Relaxed structures: YAuPb

Films of YAuPb with (110) faces were cut to different thicknesses. Each has the bulk's composition, and bare surfaces. The in-plane lattice was held at the bulk's, and all atoms relaxed.

YAuPb (F-43m), relaxed in PBE (CP2K):
{"group": "F-43m", "cell": {"a": 6.858}, "sites": [["Au", "4d", 0.25, 0.25, 0.75], ["Pb", "4a", 0, 0, 0], ["Y", "4b", 0, 0, 0.5]]}

The (110) surface of YAuPb (F-43m), 7.1 Å film, relaxed in PBEsol (GPAW):
9
Lattice="6.7314 0 0 0 4.7598 0 0 0 17.7598" pbc="T T F"
Pb 3.469 2.38 6.208
Au 1.741 0 6.483
Y 0.033 2.38 6.639
Y 3.236 0 8.88
Pb 6.632 0 8.88
Au 4.89 2.38 8.88
Y 0.033 2.38 11.12
Au 1.741 0 11.277
Pb 3.469 2.38 11.552

The (110) surface of YAuPb (F-43m), 7.1 Å film, relaxed in PBE (CP2K):
9
Lattice="6.8576 0 0 0 4.8491 0 0 0 17.7598" pbc="T T F"
Pb 3.549 2.425 6.122
Au 1.759 0 6.446
Y 0.05 2.425 6.622
Y 3.293 0 8.88
Pb 6.746 0 8.88
Au 4.961 2.425 8.88
Y 0.05 2.425 11.138
Au 1.759 0 11.313
Pb 3.549 2.425 11.638

The (110) surface of YAuPb (F-43m), 9.5 Å film, relaxed in PBEsol (GPAW):
12
Lattice="6.7314 0 0 0 4.7598 0 0 0 20.1397" pbc="T T F"
Pb 3.488 2.38 6.201
Au 1.784 0 6.528
Y 0.053 2.38 6.65
Y 3.274 0 8.885
Pb 6.654 0 8.857
Au 4.941 2.38 8.854
Au 1.575 0 11.285
Pb 3.288 2.38 11.283
Y 6.639 2.38 11.255
Y 3.419 0 13.49
Au 5.15 2.38 13.611
Pb 0.122 0 13.939

The (110) surface of YAuPb (F-43m), 9.5 Å film, relaxed in PBE (CP2K):
12
Lattice="6.8576 0 0 0 4.8491 0 0 0 20.1397" pbc="T T F"
Pb 3.571 2.425 6.088
Au 1.805 0 6.465
Y 0.072 2.425 6.605
Au 5.024 2.425 8.82
Y 3.331 0 8.859
Pb 6.771 0 8.85
Au 1.595 0 11.32
Pb 3.342 2.425 11.29
Y 6.759 2.425 11.281
Y 3.501 0 13.535
Au 5.234 2.425 13.675
Pb 0.142 0 14.052

The (110) surface of YAuPb (F-43m), 11.9 Å film, relaxed in PBEsol (GPAW):
15
Lattice="6.7314 0 0 0 4.7598 0 0 0 22.5196" pbc="T T F"
Pb 3.527 2.38 6.168
Au 1.802 0 6.519
Y 0.073 2.38 6.623
Au 4.957 2.38 8.835
Y 3.289 0 8.887
Pb 6.658 0 8.855
Au 1.598 0 11.26
Pb 3.308 2.38 11.26
Y 6.649 2.38 11.26
Y 3.289 0 13.633
Pb 6.658 0 13.664
Au 4.957 2.38 13.685
Y 0.073 2.38 15.896
Au 1.802 0 16.001
Pb 3.527 2.38 16.351

The (110) surface of YAuPb (F-43m), 11.9 Å film, relaxed in PBE (CP2K):
15
Lattice="6.8576 0 0 0 4.8491 0 0 0 22.5196" pbc="T T F"
Pb 3.603 2.425 6.045
Au 1.817 0 6.431
Y 0.089 2.425 6.559
Y 3.349 0 8.83
Pb 6.778 0 8.825
Au 5.041 2.425 8.785
Au 1.637 0 11.26
Pb 3.374 2.425 11.26
Y 6.78 2.425 11.26
Y 3.349 0 13.689
Pb 6.778 0 13.694
Au 5.041 2.425 13.735
Y 0.089 2.425 15.961
Au 1.817 0 16.088
Pb 3.603 2.425 16.474

The (110) surface of YAuPb (F-43m), 14.3 Å film, relaxed in PBEsol (GPAW):
18
Lattice="6.7314 0 0 0 4.7598 0 0 0 24.8995" pbc="T T F"
Pb 3.542 2.38 6.176
Au 1.826 0 6.513
Y 0.096 2.38 6.641
Au 4.97 2.38 8.846
Y 3.297 0 8.878
Pb 6.672 0 8.853
Au 1.61 0 11.262
Pb 3.302 2.38 11.253
Y 6.659 2.38 11.257
Y 3.293 0 13.642
Pb 6.667 0 13.646
Au 4.975 2.38 13.638
Pb 3.306 2.38 16.046
Y 6.663 2.38 16.022
Au 1.605 0 16.054
Y 3.461 0 18.259
Au 5.192 2.38 18.386
Pb 0.176 0 18.723

The (110) surface of YAuPb (F-43m), 14.3 Å film, relaxed in PBE (CP2K):
18
Lattice="6.8576 0 0 0 4.8491 0 0 0 24.8995" pbc="T T F"
Pb 3.617 2.425 6.027
Au 1.84 0 6.408
Y 0.109 2.425 6.55
Y 3.359 0 8.804
Pb 6.792 0 8.804
Au 5.054 2.425 8.77
Au 1.647 0 11.242
Pb 3.368 2.425 11.23
Y 6.789 2.425 11.234
Y 3.36 0 13.666
Pb 6.797 0 13.67
Au 5.075 2.425 13.657
Au 1.625 0 16.129
Pb 3.363 2.425 16.096
Y 6.787 2.425 16.096
Y 3.538 0 18.35
Au 5.268 2.425 18.492
Pb 0.189 0 18.872
